Relaxed structures: TaSiC2

A uniaxial stress strained TaSiC2 along [1-100]. Positive strain is tensile. Indices refer to the conventional cell of the ordered crystal (P63mc). The atoms and the rest of the lattice relaxed, so that the only stress is the imposed one.

TaSiC2 (P63mc), -0.75% uniaxial strain along [1-100], relaxed in PBEsol (VASP):
{"group": "Cmc2_1", "cell": {"a": 3.196, "b": 5.484, "c": 11.065}, "sites": [["C", "4a", 0, 0.0012, 0.5141], ["C", "4a", 0, 0.3341, 0.2391], ["Si", "4a", 0, 0.0001, 0.1889], ["Ta", "4a", 0, 0.3356, 0.4339]]}

TaSiC2 (P63mc), -1.5% uniaxial strain along [1-100], relaxed in PBEsol (VASP):
{"group": "Cmc2_1", "cell": {"a": 3.203, "b": 5.442, "c": 11.082}, "sites": [["C", "4a", 0, 0.0025, 0.5144], ["C", "4a", 0, 0.3351, 0.2391], ["Si", "4a", 0, 0.0003, 0.1889], ["Ta", "4a", 0, 0.3381, 0.4336]]}

TaSiC2 (P63mc), -2.25% uniaxial strain along [1-100], relaxed in PBEsol (VASP):
{"group": "Cmc2_1", "cell": {"a": 3.21, "b": 5.401, "c": 11.097}, "sites": [["C", "4a", 0, 0.0042, 0.5146], ["C", "4a", 0, 0.3361, 0.2391], ["Si", "4a", 0, 0.0004, 0.1889], ["Ta", "4a", 0, 0.3409, 0.4334]]}

TaSiC2 (P63mc), -2.25% uniaxial strain along [1-100], other dimensions held, relaxed in PBEsol (VASP):
{"group": "Cmc2_1", "cell": {"a": 3.19, "b": 5.401, "c": 11.05}, "sites": [["C", "4a", 0, 0.0036, 0.5149], ["C", "4a", 0, 0.3355, 0.2389], ["Si", "4a", 0, 0.0003, 0.1889], ["Ta", "4a", 0, 0.3396, 0.4333]]}
